BaCaAg2SeTeF2 (Imm2)

BaCaAg2SeTeF2 was built from Ba2Ag2SeTeF2 (P4mm) by replacing 50% of the Ba by Ca in an ordered pattern.

VASP relaxed the cell in HSE06, with PBE PAW potentials (F, Ca_sv, Se, Ag, Te_GW, Ba_sv_GW), a 520 eV cutoff, Gaussian smearing of 0.02 eV, 25% exact exchange screened at 0.2 1/Å, and energies, forces and stresses corrected to twice the k-points along each axis by r2SCAN's change. A copy was also relaxed with r2SCAN (VASP).

Computing times, on virtual CPUs of a shared Intel Xeon server
Method | k-points | One run
HSE06 (VASP) | 2×2×2 | 6.3 min on 12 CPUs
r2SCAN (VASP) | 4×4×4 | 3.1 min on 16 CPUs
HSE12 (VASP) | 2×2×2 | 4 min on 12 CPUs
One run is the wall time to compute the 16-atom cell from scratch, at fixed geometry with those k-points, plus any analysis of its bands, orbitals and charges, which differs between methods. Semilocal runs correct the energies, forces and stresses of HSE06 (VASP) for a coarse k-mesh, and a single run's time leaves them out.

Spin-orbit coupling is left out of the properties listed below, though the crystal holds Te. The HSE06 k-mesh is coarse, which can put its gap about 0.1 eV off.

Band gap (eV): HSE06 gives 1.82, r2SCAN gives 1.44
Formation energy (eV/atom): HSE06 gives −2.118, r2SCAN gives −2.176
Volume per atom (Å³): HSE06 gives 22.09, r2SCAN gives 21.90

PBEsol in the program Quantum ESPRESSO disagrees on the band gap, giving 0.95 eV.

At 0 K, the machine-learned potential SevenNet-l3i5 finds no imaginary vibration in a supercell of 64 atoms. Its HSE06 energy of mixing from Ba2Ag2SeTeF2 and Ca2Ag2SeTeF2 in the P4mm structure is +13 meV/atom.

The crystal is orthorhombic (Imm2). Its primitive cell in POSCAR format:
BaCaAg2SeTeF2
1.0
-4.341 4.341 0
-4.2816 -4.2816 0
4.3113 -0.0297 9.5066
F Se Ag Te Ca Ba
4 2 4 2 2 2
Direct
0.018 0.9919 0.482
0.464 0.4901 0.482
0.464 0.9919 0.482
0.018 0.4901 0.482
0.093 0.593 0.1859
0.5943 0.0943 0.1886
0.753 0.7526 0.0014
0.2484 0.2488 0.0014
0.2484 0.7526 0.0014
0.753 0.2488 0.0014
0.4018 0.4018 0.8035
0.8987 0.8987 0.7974
0.1793 0.1793 0.3587
0.3005 0.8005 0.601
0.6621 0.6621 0.3242
0.8171 0.3171 0.6343